Relaxed structures: VNi2

Films of VNi2 with (001) faces were cut to different thicknesses. Each has the bulk's composition, and bare surfaces. The in-plane lattice was held at the bulk's, and all atoms relaxed.

The (001) surface of VNi2 (Immm), 3.8 Å film, relaxed in PBEsol (VASP):
3
Lattice="3.5212 0 0 0 2.4953 0 0 0 15.5182" pbc="T T F"
Ni 0 0 6.496
V 1.761 1.248 7.759
Ni 0 0 9.023

The (001) surface of VNi2 (Immm), 3.8 Å film, relaxed in LDA (SIESTA):
3
Lattice="3.4916 0 0 0 2.4703 0 0 0 15.5182" pbc="T T F"
Ni 0 0 6.541
V 1.746 1.235 7.759
Ni 0 0 8.977

The (001) surface of VNi2 (Immm), 7.5 Å film, relaxed in PBEsol (VASP):
6
Lattice="3.5212 0 0 0 2.4953 0 0 0 19.2694" pbc="T T F"
Ni 0 0 6.557
V 1.761 1.248 7.783
Ni 0 0 9.039
Ni 1.761 1.248 10.23
V 0 0 11.486
Ni 1.761 1.248 12.712

The (001) surface of VNi2 (Immm), 7.5 Å film, relaxed in LDA (SIESTA):
6
Lattice="3.4916 0 0 0 2.4703 0 0 0 19.2694" pbc="T T F"
Ni 0 0 6.605
V 1.746 1.235 7.796
Ni 0 0 9.05
Ni 1.746 1.235 10.219
V 0 0 11.473
Ni 1.746 1.235 12.664

The (001) surface of VNi2 (Immm), 11.3 Å film, relaxed in PBEsol (VASP):
9
Lattice="3.5212 0 0 0 2.4953 0 0 0 23.0206" pbc="T T F"
Ni 0 0 6.559
V 1.761 1.248 7.779
Ni 0 0 9.041
Ni 1.761 1.248 10.251
V 0 0 11.51
Ni 1.761 1.248 12.77
Ni 0 0 13.979
V 1.761 1.248 15.241
Ni 0 0 16.462

The (001) surface of VNi2 (Immm), 11.3 Å film, relaxed in LDA (SIESTA):
9
Lattice="3.4916 0 0 0 2.4703 0 0 0 23.0206" pbc="T T F"
Ni 0 0 6.625
V 1.746 1.235 7.813
Ni 0 0 9.07
Ni 1.746 1.235 10.264
V 0 0 11.51
Ni 1.746 1.235 12.757
Ni 0 0 13.95
V 1.746 1.235 15.207
Ni 0 0 16.396

The (001) surface of VNi2 (Immm), 15.0 Å film, relaxed in PBEsol (VASP):
12
Lattice="3.5212 0 0 0 2.4953 0 0 0 26.7718" pbc="T T F"
Ni 0 0 6.563
V 1.761 1.248 7.779
Ni 0 0 9.043
Ni 1.761 1.248 10.251
V 0 0 11.509
Ni 1.761 1.248 12.769
Ni 0 0 14.003
V 1.761 1.248 15.262
Ni 0 0 16.521
Ni 1.761 1.248 17.729
V 0 0 18.993
Ni 1.761 1.248 20.209

The (001) surface of VNi2 (Immm), 15.0 Å film, relaxed in LDA (SIESTA):
12
Lattice="3.4916 0 0 0 2.4703 0 0 0 26.7718" pbc="T T F"
Ni 0 0 6.649
V 1.746 1.235 7.837
Ni 0 0 9.095
Ni 1.746 1.235 10.285
V 0 0 11.532
Ni 1.746 1.235 12.777
Ni 0 0 13.995
V 1.746 1.235 15.24
Ni 0 0 16.487
Ni 1.746 1.235 17.677
V 0 0 18.935
Ni 1.746 1.235 20.122
